Relaxed structures: Zr3TiTe8

Sheets with different numbers of (0001) layers were taken from layered Zr3TiTe8, stacked as in the bulk. Each sheet stands free in vacuum, and its atoms and in-plane lattice relaxed.

Zr3TiTe8 (R-3m), relaxed in rVV10:
{"group": "R-3m", "cell": {"a": 7.922, "c": 20.879}, "sites": [["Te", "6c", 0, 0, 0.2544], ["Te", "18h", 0.01, 0.505, 0.2519], ["Ti", "3b", 0, 0, 0.5], ["Zr", "9d", 0, 0.5, 0.5]]}

A sheet of Zr3TiTe8 (R-3m), 1 layer, relaxed in r2SCAN+D3(BJ):
12
Lattice="7.8948 0 0 -3.9474 6.8371 0 0 0 16.6644" pbc="T T F"
Te 3.947 2.279 6.539
Te 0 2.352 6.595
Te -1.911 5.661 6.595
Te 1.911 5.661 6.595
Zr 1.974 1.14 8.332
Zr 5.921 1.14 8.332
Ti 0 4.558 8.332
Zr 3.947 4.558 8.332
Te 0 0 10.125
Te -1.911 3.455 10.07
Te 1.911 3.455 10.07
Te 0 6.765 10.07

A sheet of Zr3TiTe8 (R-3m), 1 layer, relaxed in rVV10:
12
Lattice="7.9208 0 0 -3.9604 6.8596 0 0 0 16.6644" pbc="T T F"
Te 3.96 2.287 6.497
Te 0 2.357 6.554
Te -1.919 5.681 6.554
Te 1.919 5.681 6.554
Zr 1.98 1.143 8.332
Zr 5.941 1.143 8.332
Ti 0 4.573 8.332
Zr 3.96 4.573 8.332
Te -1.919 3.465 10.11
Te 1.919 3.465 10.11
Te 0 6.789 10.11
Te 0 0 10.167

A sheet of Zr3TiTe8 (R-3m), 2 layers, relaxed in r2SCAN+D3(BJ):
24
Lattice="7.8815 0 0 -3.9407 6.8256 0 0 0 23.6238" pbc="T T F"
Te 3.941 2.275 6.538
Te 0 2.35 6.596
Te -1.905 5.65 6.596
Te 1.905 5.65 6.596
Zr 1.97 1.137 8.334
Zr 5.911 1.137 8.334
Ti 0 4.55 8.346
Zr 3.941 4.551 8.334
Te 0 0 10.124
Te -1.911 3.447 10.076
Te 1.911 3.447 10.076
Te 0 6.757 10.076
Te 1.911 1.103 13.548
Te 5.97 1.103 13.548
Te 0 4.55 13.5
Te 3.941 4.619 13.548
Ti 0 0 15.277
Zr 3.941 0 15.29
Zr -1.97 3.413 15.29
Zr 1.97 3.413 15.29
Te 0 2.2 17.028
Te -2.036 5.726 17.028
Te 2.036 5.726 17.028
Te 3.941 2.275 17.086

A sheet of Zr3TiTe8 (R-3m), 2 layers, relaxed in rVV10:
24
Lattice="7.9164 0 0 -3.9582 6.8558 0 0 0 23.6238" pbc="T T F"
Te 3.958 2.285 6.482
Te 0 2.36 6.543
Te -1.914 5.676 6.543
Te 1.914 5.676 6.543
Zr 1.978 1.142 8.319
Zr 5.938 1.142 8.319
Ti 0 4.571 8.337
Zr 3.958 4.571 8.319
Te -1.923 3.46 10.104
Te 1.923 3.46 10.104
Te 0 6.791 10.104
Te 0 0 10.152
Te 1.923 1.11 13.52
Te 5.993 1.11 13.52
Te 0 4.571 13.472
Te 3.958 4.635 13.52
Ti 0 0 15.287
Zr -1.978 3.428 15.304
Zr 1.978 3.428 15.304
Zr 0 6.855 15.304
Te 0 2.21 17.081
Te 3.958 2.285 17.142
Te -2.044 5.751 17.081
Te 2.044 5.751 17.081

A sheet of Zr3TiTe8 (R-3m), 3 layers, relaxed in r2SCAN+D3(BJ):
36
Lattice="7.8763 0 0 -3.9382 6.8211 0 0 0 30.5833" pbc="T T F"
Te 3.938 2.274 6.545
Te 0 2.349 6.604
Te -1.904 5.647 6.604
Te 1.904 5.647 6.604
Zr 1.969 1.137 8.343
Zr 5.907 1.137 8.343
Zr 3.938 4.547 8.343
Ti 0 4.547 8.355
Te 0 0 10.133
Te -1.91 3.445 10.086
Te 1.91 3.445 10.086
Te 0 6.753 10.086
Te 0 4.547 13.5
Te 1.907 1.101 13.551
Te 5.969 1.101 13.551
Te 3.938 4.619 13.551
Ti 0 0 15.292
Zr 3.938 0 15.292
Zr -1.969 3.411 15.292
Zr 1.969 3.411 15.292
Te 0 2.203 17.032
Te -2.031 5.72 17.032
Te 2.031 5.72 17.032
Te 3.938 2.274 17.083
Te 0 0 20.45
Te 3.938 0.068 20.497
Te 2.028 3.376 20.497
Te 5.848 3.376 20.497
Zr 0 2.274 22.241
Ti 3.938 2.274 22.228
Zr -1.969 5.684 22.241
Zr 1.969 5.684 22.241
Te 2.034 1.175 23.98
Te 5.842 1.175 23.98
Te 0 4.547 24.039
Te 3.938 4.472 23.98

A sheet of Zr3TiTe8 (R-3m), 3 layers, relaxed in rVV10:
36
Lattice="7.9209 0 0 -3.9604 6.8597 0 0 0 30.5833" pbc="T T F"
Te 3.96 2.287 6.495
Te 0 2.362 6.556
Te -1.915 5.678 6.556
Te 1.915 5.678 6.556
Zr 1.979 1.143 8.332
Zr 5.942 1.143 8.332
Zr 3.96 4.574 8.332
Ti 0 4.573 8.352
Te -1.924 3.462 10.116
Te 1.924 3.462 10.116
Te 0 6.795 10.116
Te 0 0 10.163
Te 1.92 1.109 13.512
Te 6 1.109 13.512
Te 0 4.573 13.46
Te 3.96 4.642 13.512
Ti 0 0 15.292
Zr 3.96 0 15.292
Zr -1.98 3.43 15.292
Zr 1.98 3.43 15.292
Te 0 2.218 17.071
Te 3.96 2.287 17.123
Te -2.04 5.751 17.071
Te 2.04 5.751 17.071
Te 0 0 20.42
Te 3.96 0.065 20.468
Te 2.036 3.398 20.468
Te 5.885 3.398 20.468
Ti 3.96 2.287 22.232
Zr 0 2.286 22.251
Zr -1.981 5.717 22.251
Zr 1.981 5.717 22.251
Te 2.046 1.181 24.027
Te 5.875 1.181 24.027
Te 3.96 4.497 24.027
Te 0 4.573 24.088
